Relaxed structures: Ba4Ti2PtO10

A uniaxial stress strained Ba4Ti2PtO10 along [010]. Positive strain is tensile. The atoms and the rest of the lattice relaxed, so that the only stress is the imposed one.

Ba4Ti2PtO10 (Cmce), +1% uniaxial strain along [010], relaxed in PBEsol:
{"group": "Cmce", "cell": {"a": 5.728, "b": 13.399, "c": 12.993}, "sites": [["Ba", "8f", 0, 0.0297, 0.6412], ["Ba", "8f", 0, 0.2341, 0.8956], ["O", "8e", 0.25, 0.1241, 0.25], ["O", "8f", 0, 0.0358, 0.848], ["O", "8f", 0, 0.2292, 0.6476], ["O", "16g", 0.227, 0.1095, 0.0373], ["Pt", "4a", 0, 0, 0], ["Ti", "8f", 0, 0.1378, 0.1547]]}

Ba4Ti2PtO10 (Cmce), +2% uniaxial strain along [010], relaxed in PBEsol:
{"group": "Cmce", "cell": {"a": 5.715, "b": 13.532, "c": 12.945}, "sites": [["Ba", "8f", 0, 0.0299, 0.6413], ["Ba", "8f", 0, 0.2341, 0.8964], ["O", "8e", 0.25, 0.1248, 0.25], ["O", "8f", 0, 0.0362, 0.8476], ["O", "8f", 0, 0.2303, 0.6452], ["O", "16g", 0.2273, 0.1088, 0.0371], ["Pt", "4a", 0, 0, 0], ["Ti", "8f", 0, 0.138, 0.1543]]}

Ba4Ti2PtO10 (Cmce), +3% uniaxial strain along [010], relaxed in PBEsol:
{"group": "Cmce", "cell": {"a": 5.702, "b": 13.664, "c": 12.896}, "sites": [["Ba", "8f", 0, 0.03, 0.6413], ["Ba", "8f", 0, 0.234, 0.8971], ["O", "8e", 0.25, 0.1254, 0.25], ["O", "8f", 0, 0.0366, 0.8472], ["O", "8f", 0, 0.2314, 0.643], ["O", "16g", 0.2276, 0.108, 0.0368], ["Pt", "4a", 0, 0, 0], ["Ti", "8f", 0, 0.1382, 0.1538]]}

Ba4Ti2PtO10 (Cmce), +3% uniaxial strain along [010], other dimensions held, relaxed in PBEsol:
{"group": "Cmce", "cell": {"a": 5.742, "b": 13.664, "c": 13.045}, "sites": [["Ba", "8f", 0, 0.0294, 0.6418], ["Ba", "8f", 0, 0.2342, 0.9004], ["O", "8e", 0.25, 0.126, 0.25], ["O", "8f", 0, 0.0365, 0.8483], ["O", "8f", 0, 0.2319, 0.6402], ["O", "16g", 0.2264, 0.1074, 0.0382], ["Pt", "4a", 0, 0, 0], ["Ti", "8f", 0, 0.1381, 0.1544]]}
